Crystal record: TiCo2P2 (I4/mmm)

This crystal was derived from ZrCo2P2 (I4/mmm) by replacing Zr by Ti.

Method
PBEsol: plane-wave DFT (VASP), gave the structure
HSE06: hybrid DFT (VASP), at the PBEsol geometry

Computing times, on virtual CPUs of a shared Intel Xeon server
Method | k-points | One run
PBEsol (VASP) | 10×10×10 | not given
r2SCAN (GPAW) | 10×10×10 | 4.3 min on 8 CPUs
HSE06 (VASP) | 8×8×8 | not given
PBEsol+DMFT (w2dynamics) | 16×16×16 | not given
One run is the wall time to compute the 5-atom cell from scratch, at fixed geometry with those k-points, plus any analysis of its bands, orbitals and charges, which differs between methods. HSE06 (VASP) takes its exact exchange from every second k-point along each axis. DMFT's k-points and times are for primitive cells, which can have fewer atoms, and one run covers its bands and all the iterations of its loop.

The formation energy's elemental references include orthorhombic P. The anisotropy is the energy with the spins across an axis, as a mean over such directions, less that with them along it. Here that axis is the crystal's main axis of symmetry. It is the spin-orbit part alone, with no dipolar or shape energy, for a perfectly ordered crystal at 0 K, from the magnetic force theorem on a finer k-mesh than the one listed (in the first method, 19×19×19). In tests on 17 metals, PBEsol gave the measured sign for 16, but came within a factor of two for only 10. HSE06 tends to make a metal's bands too wide and its moments too large, so a GGA is often nearer to measurement. Bulk TiCo2P2 was computed with parallel spins. At its relaxed geometry under PBEsol, the lower of two antiparallel starts ends within 15 meV per magnetic atom, so the true order is left open.

Properties
Property | Method and value
Formation energy (eV/atom) | PBEsol gives −0.880
Spin moment per atom (μB) | PBEsol gives 0.16, HSE06 gives 0.33
Volume per atom (Å³) | PBEsol gives 11.74
Magnetocrystalline anisotropy (positive for an easy axis), in meV/atom | PBEsol gives 0.004

It has no band gap in PBEsol, and the states at the Fermi level are mainly Co d and Ti d. It has none in HSE06 either. Dynamical mean-field theory (PBEsol+DMFT in w2dynamics; U = 7.3 eV and J = 0.88 eV on Co d; U = 3.7 eV and J = 0.57 eV on Ti d; a static U of 2 eV on P p) describes the paramagnet at 600 K. Such results depend on U and J, and some true Mott insulators stay metals. The paramagnet is a Fermi liquid. It has a mass enhancement of 1.4 and no large unscreened d moment.

Stability
At 0 K, PBEsol finds no imaginary vibration at the zone centre, though the machine-learned potential MACE-MPA-0 finds it unstable, with imaginary vibration in a supercell of 40 atoms (down to 89i cm⁻¹).

Structure
The crystal is tetragonal (I4/mmm). Its primitive cell in fractional coordinates:
a, b, c = 3.57, 3.57, 5.252 Å; α, β, γ = 109.86°, 109.86°, 90°
P 0.6178 0.6178 0.2356
P 0.3822 0.3822 0.7644
Co 0.25 0.75 0.5
Co 0.75 0.25 0.5
Ti 0 0 0